Relaxed structures: BaIr2Cu

Biaxial strain was applied to BaIr2Cu in the (0001) plane. Positive strain is tensile. The atoms and the rest of the lattice relaxed, so that the only stress is the imposed one.

BaIr2Cu (R3m), relaxed in r2SCAN+SOC (our DFT code):
{"group": "R3m", "cell": {"a": 4.358, "c": 16.627}, "sites": [["Ba", "3a", 0, 0, 0.0003], ["Cu", "3a", 0, 0, 0.1834], ["Ir", "3a", 0, 0, 0.49], ["Ir", "3a", 0, 0, 0.8145]]}

BaIr2Cu (R3m), relaxed in r2SCAN-L (VASP):
{"group": "R3m", "cell": {"a": 4.391, "c": 16.54}, "sites": [["Ba", "3a", 0, 0, 0.9997], ["Cu", "3a", 0, 0, 0.8148], ["Ir", "3a", 0, 0, 0.1865], ["Ir", "3a", 0, 0, 0.5109]]}

BaIr2Cu (R3m), relaxed in HSE12s+SOC (our DFT code):
{"group": "R3m", "cell": {"a": 4.355, "c": 16.49}, "sites": [["Ba", "3a", 0, 0, 0.0007], ["Cu", "3a", 0, 0, 0.1855], ["Ir", "3a", 0, 0, 0.4896], ["Ir", "3a", 0, 0, 0.8124]]}

BaIr2Cu (R3m), -1.2% biaxial strain in the (0001) plane, relaxed in r2SCAN (our DFT code):
{"group": "R3m", "cell": {"a": 4.307, "c": 16.644}, "sites": [["Ba", "3a", 0, 0, 0.9997], ["Cu", "3a", 0, 0, 0.8146], ["Ir", "3a", 0, 0, 0.1866], ["Ir", "3a", 0, 0, 0.5109]]}

BaIr2Cu (R3m), -1.2% biaxial strain in the (0001) plane, relaxed in PBEsol (our DFT code):
{"group": "R3m", "cell": {"a": 4.284, "c": 16.407}, "sites": [["Ba", "3a", 0, 0, 0.0006], ["Cu", "3a", 0, 0, 0.1868], ["Ir", "3a", 0, 0, 0.4879], ["Ir", "3a", 0, 0, 0.8129]]}

BaIr2Cu (R3m), -1.2% biaxial strain in the (0001) plane, relaxed in r2SCAN+SOC (our DFT code):
{"group": "R3m", "cell": {"a": 4.305, "c": 16.702}, "sites": [["Ba", "3a", 0, 0, 0.9995], ["Cu", "3a", 0, 0, 0.8145], ["Ir", "3a", 0, 0, 0.1866], ["Ir", "3a", 0, 0, 0.5113]]}

BaIr2Cu (R3m), -1.2% biaxial strain in the (0001) plane, relaxed in r2SCAN-L (VASP):
{"group": "R3m", "cell": {"a": 4.338, "c": 16.617}, "sites": [["Ba", "3a", 0, 0, 0.9995], ["Cu", "3a", 0, 0, 0.8132], ["Ir", "3a", 0, 0, 0.1873], ["Ir", "3a", 0, 0, 0.5117]]}

BaIr2Cu (R3m), -1.2% biaxial strain in the (0001) plane, relaxed in HSE12s+SOC (our DFT code):
{"group": "R3m", "cell": {"a": 4.302, "c": 16.573}, "sites": [["Ba", "3a", 0, 0, 0.9987], ["Cu", "3a", 0, 0, 0.8122], ["Ir", "3a", 0, 0, 0.1886], ["Ir", "3a", 0, 0, 0.5123]]}

BaIr2Cu (R3m), -2.4% biaxial strain in the (0001) plane, relaxed in r2SCAN (our DFT code):
{"group": "R3m", "cell": {"a": 4.255, "c": 16.738}, "sites": [["Ba", "3a", 0, 0, 0.0006], ["Cu", "3a", 0, 0, 0.1878], ["Ir", "3a", 0, 0, 0.4876], ["Ir", "3a", 0, 0, 0.8122]]}

BaIr2Cu (R3m), -2.4% biaxial strain in the (0001) plane, relaxed in PBEsol (our DFT code):
{"group": "R3m", "cell": {"a": 4.232, "c": 16.502}, "sites": [["Ba", "3a", 0, 0, 0.0009], ["Cu", "3a", 0, 0, 0.1893], ["Ir", "3a", 0, 0, 0.4863], ["Ir", "3a", 0, 0, 0.8117]]}

BaIr2Cu (R3m), -2.4% biaxial strain in the (0001) plane, relaxed in r2SCAN+SOC (our DFT code):
{"group": "R3m", "cell": {"a": 4.253, "c": 16.795}, "sites": [["Ba", "3a", 0, 0, 0.0008], ["Cu", "3a", 0, 0, 0.188], ["Ir", "3a", 0, 0, 0.4871], ["Ir", "3a", 0, 0, 0.8123]]}

BaIr2Cu (R3m), -2.4% biaxial strain in the (0001) plane, relaxed in r2SCAN-L (VASP):
{"group": "R3m", "cell": {"a": 4.286, "c": 16.687}, "sites": [["Ba", "3a", 0, 0, 0.0007], ["Cu", "3a", 0, 0, 0.1892], ["Ir", "3a", 0, 0, 0.4869], ["Ir", "3a", 0, 0, 0.8115]]}

BaIr2Cu (R3m), -2.4% biaxial strain in the (0001) plane, relaxed in HSE12s+SOC (our DFT code):
{"group": "R3m", "cell": {"a": 4.25, "c": 16.72}, "sites": [["Ba", "3a", 0, 0, 0.9977], ["Cu", "3a", 0, 0, 0.8093], ["Ir", "3a", 0, 0, 0.1893], ["Ir", "3a", 0, 0, 0.5155]]}

BaIr2Cu (R3m), -3.6% biaxial strain in the (0001) plane, relaxed in r2SCAN (our DFT code):
{"group": "R3m", "cell": {"a": 4.203, "c": 16.867}, "sites": [["Ba", "3a", 0, 0, 0.001], ["Cu", "3a", 0, 0, 0.1906], ["Ir", "3a", 0, 0, 0.4857], ["Ir", "3a", 0, 0, 0.811]]}

BaIr2Cu (R3m), -3.6% biaxial strain in the (0001) plane, relaxed in PBEsol (our DFT code):
{"group": "R3m", "cell": {"a": 4.18, "c": 16.634}, "sites": [["Ba", "3a", 0, 0, 0.9988], ["Cu", "3a", 0, 0, 0.8079], ["Ir", "3a", 0, 0, 0.1895], ["Ir", "3a", 0, 0, 0.5156]]}

BaIr2Cu (R3m), -3.6% biaxial strain in the (0001) plane, relaxed in r2SCAN+SOC (our DFT code):
{"group": "R3m", "cell": {"a": 4.201, "c": 16.92}, "sites": [["Ba", "3a", 0, 0, 0.9988], ["Cu", "3a", 0, 0, 0.8093], ["Ir", "3a", 0, 0, 0.189], ["Ir", "3a", 0, 0, 0.5146]]}

BaIr2Cu (R3m), -3.6% biaxial strain in the (0001) plane, relaxed in r2SCAN-L (VASP):
{"group": "R3m", "cell": {"a": 4.233, "c": 16.813}, "sites": [["Ba", "3a", 0, 0, 0.9991], ["Cu", "3a", 0, 0, 0.8084], ["Ir", "3a", 0, 0, 0.1897], ["Ir", "3a", 0, 0, 0.5146]]}

BaIr2Cu (R3m), -3.6% biaxial strain in the (0001) plane, relaxed in HSE06 (our DFT code):
{"group": "R3m", "cell": {"a": 4.2, "c": 16.776}, "sites": [["Ba", "3a", 0, 0, 0.9981], ["Cu", "3a", 0, 0, 0.8078], ["Ir", "3a", 0, 0, 0.1903], ["Ir", "3a", 0, 0, 0.5156]]}

BaIr2Cu (R3m), -3.6% biaxial strain in the (0001) plane, relaxed in HSE12s+SOC (our DFT code):
{"group": "R3m", "cell": {"a": 4.198, "c": 16.857}, "sites": [["Ba", "3a", 0, 0, 0.9973], ["Cu", "3a", 0, 0, 0.8069], ["Ir", "3a", 0, 0, 0.1902], ["Ir", "3a", 0, 0, 0.5174]]}

BaIr2Cu (R3m), -3.6% biaxial strain in the (0001) plane, other dimensions held, relaxed in r2SCAN (our DFT code):
{"group": "R3m", "cell": {"a": 4.203, "c": 16.577}, "sites": [["Ba", "3a", 0, 0, 0.0002], ["Cu", "3a", 0, 0, 0.1906], ["Ir", "3a", 0, 0, 0.4869], ["Ir", "3a", 0, 0, 0.8105]]}

BaIr2Cu (R3m), -3.6% biaxial strain in the (0001) plane, other dimensions held, relaxed in PBEsol (our DFT code):
{"group": "R3m", "cell": {"a": 4.18, "c": 16.34}, "sites": [["Ba", "3a", 0, 0, 0.9996], ["Cu", "3a", 0, 0, 0.8077], ["Ir", "3a", 0, 0, 0.19], ["Ir", "3a", 0, 0, 0.5145]]}

BaIr2Cu (R3m), -3.6% biaxial strain in the (0001) plane, other dimensions held, relaxed in r2SCAN+SOC (our DFT code):
{"group": "R3m", "cell": {"a": 4.201, "c": 16.628}, "sites": [["Ba", "3a", 0, 0, 0.9996], ["Cu", "3a", 0, 0, 0.8093], ["Ir", "3a", 0, 0, 0.1893], ["Ir", "3a", 0, 0, 0.5136]]}

BaIr2Cu (R3m), -3.6% biaxial strain in the (0001) plane, other dimensions held, relaxed in r2SCAN-L (VASP):
{"group": "R3m", "cell": {"a": 4.233, "c": 16.537}, "sites": [["Ba", "3a", 0, 0, 0.9998], ["Cu", "3a", 0, 0, 0.8081], ["Ir", "3a", 0, 0, 0.1902], ["Ir", "3a", 0, 0, 0.5137]]}

BaIr2Cu (R3m), -3.6% biaxial strain in the (0001) plane, other dimensions held, relaxed in HSE12s+SOC (our DFT code):
{"group": "R3m", "cell": {"a": 4.198, "c": 16.483}, "sites": [["Ba", "3a", 0, 0, 0.9984], ["Cu", "3a", 0, 0, 0.8067], ["Ir", "3a", 0, 0, 0.1906], ["Ir", "3a", 0, 0, 0.5161]]}
